Relaxed structures: La2RuMnO6

In La2RuMnO6, every Mn atom was replaced by Al, Co or Sb. Each began in the structure of La2RuMnO6, and the atoms and the lattice relaxed within its symmetry.

La2RuSbO6 (Fm-3m), held on the lattice of La2RuMnO6, relaxed in LDA:
{"group": "Fm-3m", "cell": {"a": 7.666}, "sites": [["La", "8c", 0.25, 0.25, 0.25], ["O", "24e", 0, 0, 0.2523], ["Ru", "4a", 0, 0, 0], ["Sb", "4b", 0, 0, 0.5]]}
